Relaxed structures: TiW3

Films of TiW3 with (100) faces were cut to different thicknesses. Each has the bulk's composition, and bare surfaces. Indices refer to the conventional cell of the ordered crystal (C2/m). On the cubic axes of the simpler crystal in which Ti and W aren't told apart, (100) is of the type {110}. The in-plane lattice was held at the bulk's, and all atoms relaxed.

TiW3 (C2/m), relaxed in r2SCAN (VASP):
{"group": "C2/m", "cell": {"a": 9.532, "b": 4.468, "c": 6.346, "beta": 109.53}, "sites": [["Ti", "4i", 0.1297, 0.5, 0.9393], ["W", "4i", 0.1198, 0, 0.188], ["W", "4i", 0.1229, 0, 0.6837], ["W", "4i", 0.1266, 0.5, 0.4408]]}

TiW3 (C2/m), relaxed in PBEsol (VASP):
{"group": "C2/m", "cell": {"a": 9.468, "b": 4.439, "c": 6.301, "beta": 109.6}, "sites": [["Ti", "4i", 0.129, 0.5, 0.9392], ["W", "4i", 0.1209, 0, 0.1874], ["W", "4i", 0.1231, 0, 0.6851], ["W", "4i", 0.1264, 0.5, 0.44]]}

The (100) surface of TiW3 (C2/m), 4.5 Å film, relaxed in r2SCAN (VASP):
8
Lattice="4.4682 0 0 0 6.3469 0 0 0 15.302" pbc="T T F"
Ti 2.234 5.547 6.533
W 0 0.826 6.632
W 2.234 2.374 6.628
W 0 3.921 6.632
W 2.234 0.826 8.67
W 0 2.374 8.674
W 2.234 3.921 8.67
Ti 0 5.547 8.769

The (100) surface of TiW3 (C2/m), 4.5 Å film, relaxed in PBEsol (VASP):
8
Lattice="4.4387 0 0 0 6.3007 0 0 0 15.302" pbc="T T F"
Ti 2.219 5.507 6.54
W 0 0.811 6.636
W 2.219 2.356 6.628
W 0 3.902 6.637
W 2.219 0.811 8.665
W 0 2.356 8.674
W 2.219 3.902 8.666
Ti 0 5.507 8.762

The (100) surface of TiW3 (C2/m), 8.9 Å film, relaxed in r2SCAN (VASP):
16
Lattice="4.4682 0 0 0 6.3469 0 0 0 19.7605" pbc="T T F"
Ti 2.234 5.557 6.546
W 0 0.861 6.557
W 2.234 2.388 6.615
W 0 3.913 6.576
W 0 2.371 8.742
Ti 0 5.552 8.721
W 2.234 0.802 8.766
W 2.234 3.956 8.79
W 0 0.776 11.019
W 2.234 2.345 10.994
Ti 0 3.942 11.039
W 2.234 5.538 10.971
W 2.234 0.759 13.146
W 0 2.286 13.204
Ti 2.234 3.937 13.215
W 0 5.581 13.185

The (100) surface of TiW3 (C2/m), 8.9 Å film, relaxed in PBEsol (VASP):
16
Lattice="4.4387 0 0 0 6.3007 0 0 0 19.7605" pbc="T T F"
W 0 0.843 6.582
W 2.219 2.371 6.63
W 0 3.897 6.596
Ti 2.219 5.518 6.558
Ti 0 5.511 8.735
W 2.219 0.789 8.771
W 0 2.357 8.754
W 2.219 3.935 8.788
W 0 0.768 11.006
W 2.219 2.335 10.99
Ti 0 3.914 11.026
W 2.219 5.49 10.972
W 2.219 0.754 13.131
W 0 2.281 13.178
Ti 2.219 3.908 13.202
W 0 5.529 13.165

The (100) surface of TiW3 (C2/m), 13.4 Å film, relaxed in r2SCAN (VASP):
24
Lattice="4.4682 0 0 0 6.3469 0 0 0 24.2191" pbc="T T F"
W 0 0.874 6.547
Ti 2.234 5.565 6.534
W 2.234 2.403 6.6
W 0 3.927 6.564
W 0 2.374 8.723
Ti 0 5.566 8.705
W 2.234 0.811 8.757
W 2.234 3.969 8.781
W 0 0.791 11.005
W 2.234 2.35 10.974
Ti 0 3.955 11.032
W 2.234 5.558 10.951
W 2.234 0.756 13.214
Ti 2.234 3.939 13.187
W 0 5.545 13.245
W 0 2.336 13.268
W 0 3.926 15.438
W 0 0.736 15.462
Ti 2.234 2.328 15.514
W 2.234 5.52 15.496
W 0 5.492 17.619
W 2.234 0.673 17.672
Ti 0 2.329 17.686
W 2.234 3.967 17.655

The (100) surface of TiW3 (C2/m), 13.4 Å film, relaxed in PBEsol (VASP):
24
Lattice="4.4387 0 0 0 6.3007 0 0 0 24.2191" pbc="T T F"
W 0 0.855 6.593
W 2.219 2.381 6.633
W 0 3.905 6.605
Ti 2.219 5.523 6.562
Ti 0 5.523 8.734
W 2.219 0.794 8.779
W 0 2.358 8.755
W 2.219 3.946 8.795
W 0 0.78 11.011
W 2.219 2.339 10.985
Ti 0 3.926 11.032
W 2.219 5.51 10.969
W 2.219 0.756 13.208
W 0 2.327 13.25
Ti 2.219 3.911 13.187
W 0 5.498 13.234
W 0 0.742 15.44
W 0 3.891 15.424
Ti 2.219 2.314 15.485
W 2.219 5.479 15.464
W 2.219 0.681 17.626
W 2.219 3.932 17.614
W 0 5.456 17.586
Ti 0 2.314 17.657
